Tetragonal Na2InGaS4 from first principles

Na2InGaS4 was derived from Ag2InGaS4 (I-4) by replacing Ag by Na.

Structure relaxed by r2SCAN in our DFT code. Relaxed separately: the hybrid HSE06 (our DFT code) and PBEsol (our DFT code).

Computing times, on virtual CPUs of a shared AMD EPYC server
Method | k-points | One run
r2SCAN (our DFT code) | 6×6×6 | 68 s on 1 CPU
r2SCAN (VASP) | 6×6×6 | not given
PBEsol (our DFT code) | 6×6×6 | 50 s on 1 CPU
SCAN (GPAW) | 6×6×6 | not given
HLE17 (VASP) | 6×6×6 | not given
SCAN0 (VASP) | 3×3×3 | not given
HSE06 (our DFT code) | 3×3×3 | 55 s on 1 CPU
One run is the wall time to compute the 8-atom cell from scratch, at fixed geometry with those k-points, plus any analysis of its bands, orbitals and charges, which differs between methods. Semilocal runs correct the energies, forces and stresses of HSE06 (our DFT code) for a coarse k-mesh, and a single run's time leaves them out.

The cell's proportions changed by 29% as it relaxed. The formation energy's elemental references include the S8 molecule. The HSE06 k-mesh is coarse, which can put its gap about 0.1 eV off.

{"space_group": "I-4 (No. 82)", "abc_angstrom": [6.4, 6.4, 9.618], "angles": [90, 90, 90], "sites": [["S", "8g", 0.1996, 0.2652, 0.3692], ["Ga", "2c", 0, 0.5, 0.25], ["Na", "2a", 0, 0, 0], ["Na", "2d", 0.5, 0, 0.25], ["In", "2b", 0, 0, 0.5]]}

Na has 4 S at 2.75 to 2.81 Å; In has 4 S at 2.47 Å; Ga has 4 S at 2.28 Å.

Property | r2SCAN | HSE06 | PBEsol
Band gap (eV) | 2.84 | 3.40 | 2.23
Formation energy (eV/atom) | −1.118 | −1.043 | −0.922
Volume per atom (Å³) | 24.62 | 24.96 | 24.33
Mean static permittivity | n/a | n/a | 8.3
Bulk modulus (GPa) | n/a | n/a | 32
Harmonic-mean electron mass (m_e) | 0.308 | 0.297 | 0.274

In r2SCAN the gap is direct; the valence edge is mainly S p. HLE17 in the program VASP disagrees on the harmonic-mean electron mass, giving 0.446 m_e. SCAN0 typically makes a semiconductor's gap 0.7 eV too wide. The hybrid SCAN0 in the program VASP disagrees on the band gap, giving 4.31 eV.

At 0 K, r2SCAN finds no imaginary vibration at the zone centre.